Relaxed structures: PtAl

Biaxial strain was applied to PtAl in the (111) plane. Positive strain is tensile. The atoms and the rest of the lattice relaxed, so that the only stress is the imposed one.

PtAl (P213), relaxed in optPBE-vdW (VASP):
{"group": "P2_13", "cell": {"a": 4.932}, "sites": [["Al", "4a", 0.0936, 0.5936, 0.9064], ["Pt", "4a", 0.0932, 0.0932, 0.0932]]}

PtAl (P213), -1.6% biaxial strain in the (111) plane, relaxed in r2SCAN (our DFT code):
{"group": "R3", "cell": {"a": 6.789, "c": 8.584}, "sites": [["Al", "3a", 0, 0, 0.405], ["Al", "9b", 0.0413, 0.2699, 0.8645], ["Pt", "3a", 0, 0, 0.0951], ["Pt", "9b", 0.1043, 0.7061, 0.3022]]}

PtAl (P213), -1.6% biaxial strain in the (111) plane, relaxed in PBEsol (our DFT code):
{"group": "R3", "cell": {"a": 6.775, "c": 8.57}, "sites": [["Al", "3a", 0, 0, 0.4049], ["Al", "9b", 0.0413, 0.27, 0.8645], ["Pt", "3a", 0, 0, 0.0957], ["Pt", "9b", 0.104, 0.7051, 0.302]]}

PtAl (P213), -1.6% biaxial strain in the (111) plane, relaxed in HSE06 (our DFT code):
{"group": "R3", "cell": {"a": 6.78, "c": 8.568}, "sites": [["Al", "3a", 0, 0, 0.4053], ["Al", "9b", 0.0414, 0.2702, 0.8643], ["Pt", "3a", 0, 0, 0.0969], ["Pt", "9b", 0.1027, 0.7035, 0.3017]]}

PtAl (P213), -0.8% biaxial strain in the (111) plane, relaxed in r2SCAN (our DFT code):
{"group": "R3", "cell": {"a": 6.844, "c": 8.515}, "sites": [["Al", "3a", 0, 0, 0.4054], ["Al", "9b", 0.0412, 0.2702, 0.8646], ["Pt", "3a", 0, 0, 0.0952], ["Pt", "9b", 0.1038, 0.7062, 0.3019]]}

PtAl (P213), -0.8% biaxial strain in the (111) plane, relaxed in PBEsol (our DFT code):
{"group": "R3", "cell": {"a": 6.83, "c": 8.499}, "sites": [["Al", "3a", 0, 0, 0.4052], ["Al", "9b", 0.0412, 0.2702, 0.8646], ["Pt", "3a", 0, 0, 0.096], ["Pt", "9b", 0.1033, 0.7051, 0.3016]]}

PtAl (P213), -0.8% biaxial strain in the (111) plane, relaxed in HSE06 (our DFT code):
{"group": "R3", "cell": {"a": 6.835, "c": 8.502}, "sites": [["Al", "3a", 0, 0, 0.4057], ["Al", "9b", 0.0415, 0.2704, 0.8645], ["Pt", "3a", 0, 0, 0.0972], ["Pt", "9b", 0.1023, 0.7035, 0.3013]]}

PtAl (P213), +0.8% biaxial strain in the (111) plane, relaxed in r2SCAN (our DFT code):
{"group": "R3", "cell": {"a": 6.954, "c": 8.386}, "sites": [["Al", "3a", 0, 0, 0.5934], ["Al", "9b", 0.1035, 0.3957, 0.8019], ["Pt", "3a", 0, 0, 0.9048], ["Pt", "9b", 0.0399, 0.7692, 0.3653]]}

PtAl (P213), +0.8% biaxial strain in the (111) plane, relaxed in PBEsol (our DFT code):
{"group": "R3", "cell": {"a": 6.94, "c": 8.367}, "sites": [["Al", "3a", 0, 0, 0.5934], ["Al", "9b", 0.1035, 0.3958, 0.8019], ["Pt", "3a", 0, 0, 0.9039], ["Pt", "9b", 0.0388, 0.7685, 0.3657]]}

PtAl (P213), +1.6% biaxial strain in the (111) plane, relaxed in r2SCAN (our DFT code):
{"group": "R3", "cell": {"a": 7.009, "c": 8.325}, "sites": [["Al", "3a", 0, 0, 0.5926], ["Al", "9b", 0.103, 0.3953, 0.8019], ["Pt", "3a", 0, 0, 0.9049], ["Pt", "9b", 0.0402, 0.7684, 0.3656]]}

PtAl (P213), +1.6% biaxial strain in the (111) plane, relaxed in PBEsol (our DFT code):
{"group": "R3", "cell": {"a": 6.995, "c": 8.305}, "sites": [["Al", "3a", 0, 0, 0.5925], ["Al", "9b", 0.103, 0.3955, 0.8019], ["Pt", "3a", 0, 0, 0.9039], ["Pt", "9b", 0.0391, 0.7675, 0.3659]]}

PtAl (P213), +1.6% biaxial strain in the (111) plane, relaxed in optPBE-vdW (VASP):
{"group": "R3", "cell": {"a": 7.086, "c": 8.413}, "sites": [["Al", "3a", 0, 0, 0.5922], ["Al", "9b", 0.1037, 0.3952, 0.8021], ["Pt", "3a", 0, 0, 0.9068], ["Pt", "9b", 0.0435, 0.7703, 0.3649]]}

PtAl (P213), +1.6% biaxial strain in the (111) plane, relaxed in HSE06 (our DFT code):
{"group": "R3", "cell": {"a": 7.0, "c": 8.32}, "sites": [["Al", "3a", 0, 0, 0.5926], ["Al", "9b", 0.1036, 0.3953, 0.8019], ["Pt", "3a", 0, 0, 0.9025], ["Pt", "9b", 0.0372, 0.7673, 0.3664]]}

PtAl (P213), +1.6% biaxial strain in the (111) plane, other dimensions held, relaxed in r2SCAN (our DFT code):
{"group": "R3", "cell": {"a": 7.009, "c": 8.45}, "sites": [["Al", "3a", 0, 0, 0.5931], ["Al", "9b", 0.1037, 0.3955, 0.802], ["Pt", "3a", 0, 0, 0.9048], ["Pt", "9b", 0.0401, 0.7692, 0.3653]]}

PtAl (P213), +1.6% biaxial strain in the (111) plane, other dimensions held, relaxed in PBEsol (our DFT code):
{"group": "R3", "cell": {"a": 6.995, "c": 8.432}, "sites": [["Al", "3a", 0, 0, 0.5931], ["Al", "9b", 0.1037, 0.3957, 0.802], ["Pt", "3a", 0, 0, 0.9038], ["Pt", "9b", 0.0388, 0.7684, 0.3657]]}

PtAl (P213), +1.6% biaxial strain in the (111) plane, other dimensions held, relaxed in HSE06 (our DFT code):
{"group": "R3", "cell": {"a": 7.0, "c": 8.439}, "sites": [["Al", "3a", 0, 0, 0.5929], ["Al", "9b", 0.1041, 0.3954, 0.802], ["Pt", "3a", 0, 0, 0.9023], ["Pt", "9b", 0.0367, 0.7677, 0.3662]]}
